Relaxed structures: AlB

In AlB, every Al atom was replaced by Si, Ga or Sn. Each began in the structure of AlB, and the atoms and the lattice relaxed within its symmetry.

AlB (R3m), relaxed in r2SCAN (our DFT code):
{"group": "R3m", "cell": {"a": 2.997, "c": 17.121}, "sites": [["Al", "3a", 0, 0, 0.0053], ["Al", "3a", 0, 0, 0.5437], ["B", "3a", 0, 0, 0.1285], ["B", "3a", 0, 0, 0.7823]]}

AlB (R3m), relaxed in PBEsol (our DFT code):
{"group": "R3m", "cell": {"a": 3.001, "c": 17.103}, "sites": [["Al", "3a", 0, 0, 0.0057], ["Al", "3a", 0, 0, 0.5435], ["B", "3a", 0, 0, 0.1287], ["B", "3a", 0, 0, 0.7818]]}

AlB (R3m), relaxed in LDA (VASP):
{"group": "R3m", "cell": {"a": 2.984, "c": 16.975}, "sites": [["Al", "3a", 0, 0, 0.0057], ["Al", "3a", 0, 0, 0.5434], ["B", "3a", 0, 0, 0.1288], ["B", "3a", 0, 0, 0.7819]]}

AlB (R3m), relaxed in r2SCAN+SOC (our DFT code):
{"group": "R3m", "cell": {"a": 2.998, "c": 17.118}, "sites": [["Al", "3a", 0, 0, 0.0053], ["Al", "3a", 0, 0, 0.5437], ["B", "3a", 0, 0, 0.1285], ["B", "3a", 0, 0, 0.7823]]}

AlB (R3m), relaxed in MS-PBEl (VASP):
{"group": "R3m", "cell": {"a": 3.011, "c": 17.334}, "sites": [["Al", "3a", 0, 0, 0.0038], ["Al", "3a", 0, 0, 0.4644], ["B", "3a", 0, 0, 0.225], ["B", "3a", 0, 0, 0.8809]]}

AlB (R3m), relaxed in HSE06 (our DFT code):
{"group": "R3m", "cell": {"a": 2.998, "c": 17.174}, "sites": [["Al", "3a", 0, 0, 0.0057], ["Al", "3a", 0, 0, 0.5435], ["B", "3a", 0, 0, 0.1284], ["B", "3a", 0, 0, 0.7821]]}

AlB (R3m), relaxed in HISS (our DFT code):
{"group": "R3m", "cell": {"a": 2.984, "c": 17.129}, "sites": [["Al", "3a", 0, 0, 0.0057], ["Al", "3a", 0, 0, 0.5434], ["B", "3a", 0, 0, 0.1283], ["B", "3a", 0, 0, 0.7822]]}

SiB (R3m), relaxed in r2SCAN (our DFT code):
{"group": "R3m", "cell": {"a": 2.961, "c": 16.068}, "sites": [["B", "3a", 0, 0, 0.1332], ["B", "3a", 0, 0, 0.7697], ["Si", "3a", 0, 0, 0.0063], ["Si", "3a", 0, 0, 0.5505]]}

SiB (R3m), relaxed in PBEsol (our DFT code):
{"group": "R3m", "cell": {"a": 2.947, "c": 16.293}, "sites": [["B", "3a", 0, 0, 0.2377], ["B", "3a", 0, 0, 0.876], ["Si", "3a", 0, 0, 0.0016], ["Si", "3a", 0, 0, 0.4588]]}

SiB (R3m), relaxed in LDA (VASP):
{"group": "R3m", "cell": {"a": 2.936, "c": 16.254}, "sites": [["B", "3a", 0, 0, 0.2377], ["B", "3a", 0, 0, 0.8761], ["Si", "3a", 0, 0, 0.0012], ["Si", "3a", 0, 0, 0.4591]]}

SiB (R3m), relaxed in r2SCAN+SOC (our DFT code):
{"group": "R3m", "cell": {"a": 2.961, "c": 16.068}, "sites": [["B", "3a", 0, 0, 0.2387], ["B", "3a", 0, 0, 0.8752], ["Si", "3a", 0, 0, 0.0022], ["Si", "3a", 0, 0, 0.4579]]}

SiB (R3m), relaxed in MS-PBEl (VASP):
{"group": "R3m", "cell": {"a": 2.955, "c": 16.68}, "sites": [["B", "3a", 0, 0, 0.23], ["B", "3a", 0, 0, 0.881], ["Si", "3a", 0, 0, 0.0052], ["Si", "3a", 0, 0, 0.4579]]}

SiB (R3m), relaxed in HSE06 (our DFT code):
{"group": "R3m", "cell": {"a": 2.952, "c": 16.179}, "sites": [["B", "3a", 0, 0, 0.2379], ["B", "3a", 0, 0, 0.8759], ["Si", "3a", 0, 0, 0.0018], ["Si", "3a", 0, 0, 0.4584]]}

SiB (R3m), relaxed in HISS (our DFT code):
{"group": "R3m", "cell": {"a": 2.936, "c": 15.995}, "sites": [["B", "3a", 0, 0, 0.1328], ["B", "3a", 0, 0, 0.7703], ["Si", "3a", 0, 0, 0.0064], ["Si", "3a", 0, 0, 0.5503]]}

GaB (R3m), unstable to distortion according to a learned potential, relaxed in r2SCAN (our DFT code):
{"group": "R3m", "cell": {"a": 3.086, "c": 17.532}, "sites": [["B", "3a", 0, 0, 0.2206], ["B", "3a", 0, 0, 0.8836], ["Ga", "3a", 0, 0, 0.0062], ["Ga", "3a", 0, 0, 0.4636]]}

GaB (R3m), unstable to distortion according to a learned potential, relaxed in PBEsol (our DFT code):
{"group": "R3m", "cell": {"a": 3.073, "c": 17.5}, "sites": [["B", "3a", 0, 0, 0.1252], ["B", "3a", 0, 0, 0.7868], ["Ga", "3a", 0, 0, 0.0029], ["Ga", "3a", 0, 0, 0.5448]]}

GaB (R3m), unstable to distortion according to a learned potential, relaxed in LDA (VASP):
{"group": "R3m", "cell": {"a": 3.055, "c": 17.225}, "sites": [["B", "3a", 0, 0, 0.2216], ["B", "3a", 0, 0, 0.8831], ["Ga", "3a", 0, 0, 0.006], ["Ga", "3a", 0, 0, 0.4633]]}

GaB (R3m), unstable to distortion according to a learned potential, relaxed in r2SCAN+SOC (our DFT code):
{"group": "R3m", "cell": {"a": 3.085, "c": 17.526}, "sites": [["B", "3a", 0, 0, 0.1249], ["B", "3a", 0, 0, 0.7879], ["Ga", "3a", 0, 0, 0.0021], ["Ga", "3a", 0, 0, 0.5449]]}

GaB (R3m), unstable to distortion according to a learned potential, relaxed in MS-PBEl (VASP):
{"group": "R3m", "cell": {"a": 3.072, "c": 17.874}, "sites": [["B", "3a", 0, 0, 0.1242], ["B", "3a", 0, 0, 0.787], ["Ga", "3a", 0, 0, 0.0022], ["Ga", "3a", 0, 0, 0.5462]]}

GaB (R3m), unstable to distortion according to a learned potential, relaxed in HSE06 (our DFT code):
{"group": "R3m", "cell": {"a": 3.066, "c": 18.017}, "sites": [["B", "3a", 0, 0, 0.2212], ["B", "3a", 0, 0, 0.8835], ["Ga", "3a", 0, 0, 0.0045], ["Ga", "3a", 0, 0, 0.4649]]}

GaB (R3m), unstable to distortion according to a learned potential, relaxed in HISS (our DFT code):
{"group": "R3m", "cell": {"a": 3.051, "c": 17.899}, "sites": [["B", "3a", 0, 0, 0.1249], ["B", "3a", 0, 0, 0.7873], ["Ga", "3a", 0, 0, 0.0037], ["Ga", "3a", 0, 0, 0.5437]]}

SnB (R3m), relaxed in r2SCAN (our DFT code):
{"group": "R3m", "cell": {"a": 3.19, "c": 23.033}, "sites": [["B", "3a", 0, 0, 0.2229], ["B", "3a", 0, 0, 0.888], ["Sn", "3a", 0, 0, 0.4734], ["Sn", "3a", 0, 0, 0.9899]]}

SnB (R3m), relaxed in PBEsol (our DFT code):
{"group": "R3m", "cell": {"a": 3.175, "c": 22.162}, "sites": [["B", "3a", 0, 0, 0.2232], ["B", "3a", 0, 0, 0.8877], ["Sn", "3a", 0, 0, 0.4699], ["Sn", "3a", 0, 0, 0.9933]]}

SnB (R3m), relaxed in LDA (VASP):
{"group": "R3m", "cell": {"a": 3.154, "c": 22.012}, "sites": [["B", "3a", 0, 0, 0.2231], ["B", "3a", 0, 0, 0.8878], ["Sn", "3a", 0, 0, 0.4699], ["Sn", "3a", 0, 0, 0.9933]]}

SnB (R3m), relaxed in r2SCAN+SOC (our DFT code):
{"group": "R3m", "cell": {"a": 3.189, "c": 23.031}, "sites": [["B", "3a", 0, 0, 0.2229], ["B", "3a", 0, 0, 0.888], ["Sn", "3a", 0, 0, 0.4733], ["Sn", "3a", 0, 0, 0.9899]]}

SnB (R3m), relaxed in MS-PBEl (VASP):
{"group": "R3m", "cell": {"a": 3.176, "c": 22.346}, "sites": [["B", "3a", 0, 0, 0.2231], ["B", "3a", 0, 0, 0.888], ["Sn", "3a", 0, 0, 0.4685], ["Sn", "3a", 0, 0, 0.9946]]}

SnB (R3m), relaxed in HSE06 (our DFT code):
{"group": "R3m", "cell": {"a": 3.181, "c": 22.483}, "sites": [["B", "3a", 0, 0, 0.1207], ["B", "3a", 0, 0, 0.7855], ["Sn", "3a", 0, 0, 0.016], ["Sn", "3a", 0, 0, 0.5375]]}

SnB (R3m), relaxed in HISS (our DFT code):
{"group": "R3m", "cell": {"a": 3.169, "c": 22.539}, "sites": [["B", "3a", 0, 0, 0.1206], ["B", "3a", 0, 0, 0.7855], ["Sn", "3a", 0, 0, 0.0167], ["Sn", "3a", 0, 0, 0.5368]]}

SiB (R3m), held on the lattice of AlB, relaxed in r2SCAN (our DFT code):
{"group": "R3m", "cell": {"a": 2.998, "c": 17.116}, "sites": [["B", "3a", 0, 0, 0.235], ["B", "3a", 0, 0, 0.8777], ["Si", "3a", 0, 0, 0.462], ["Si", "3a", 0, 0, 0.9994]]}

SiB (R3m), held on the lattice of AlB, relaxed in PBEsol (our DFT code):
{"group": "R3m", "cell": {"a": 3.001, "c": 17.102}, "sites": [["B", "3a", 0, 0, 0.2338], ["B", "3a", 0, 0, 0.8785], ["Si", "3a", 0, 0, 0.0004], ["Si", "3a", 0, 0, 0.4614]]}

SiB (R3m), held on the lattice of AlB, relaxed in LDA (VASP):
{"group": "R3m", "cell": {"a": 2.985, "c": 16.972}, "sites": [["B", "3a", 0, 0, 0.234], ["B", "3a", 0, 0, 0.8784], ["Si", "3a", 0, 0, 0.0002], ["Si", "3a", 0, 0, 0.4615]]}

SiB (R3m), held on the lattice of AlB, relaxed in r2SCAN+SOC (our DFT code):
{"group": "R3m", "cell": {"a": 2.997, "c": 17.119}, "sites": [["B", "3a", 0, 0, 0.235], ["B", "3a", 0, 0, 0.8777], ["Si", "3a", 0, 0, 0.462], ["Si", "3a", 0, 0, 0.9994]]}

SiB (R3m), held on the lattice of AlB, relaxed in MS-PBEl (VASP):
{"group": "R3m", "cell": {"a": 3.011, "c": 17.335}, "sites": [["B", "3a", 0, 0, 0.2225], ["B", "3a", 0, 0, 0.8849], ["Si", "3a", 0, 0, 0.0074], ["Si", "3a", 0, 0, 0.4593]]}

SiB (R3m), held on the lattice of AlB, relaxed in HSE06 (our DFT code):
{"group": "R3m", "cell": {"a": 2.998, "c": 17.172}, "sites": [["B", "3a", 0, 0, 0.1305], ["B", "3a", 0, 0, 0.7734], ["Si", "3a", 0, 0, 0.01], ["Si", "3a", 0, 0, 0.5458]]}

SiB (R3m), held on the lattice of AlB, relaxed in HISS (our DFT code):
{"group": "R3m", "cell": {"a": 2.984, "c": 17.124}, "sites": [["B", "3a", 0, 0, 0.1307], ["B", "3a", 0, 0, 0.7731], ["Si", "3a", 0, 0, 0.0104], ["Si", "3a", 0, 0, 0.5454]]}
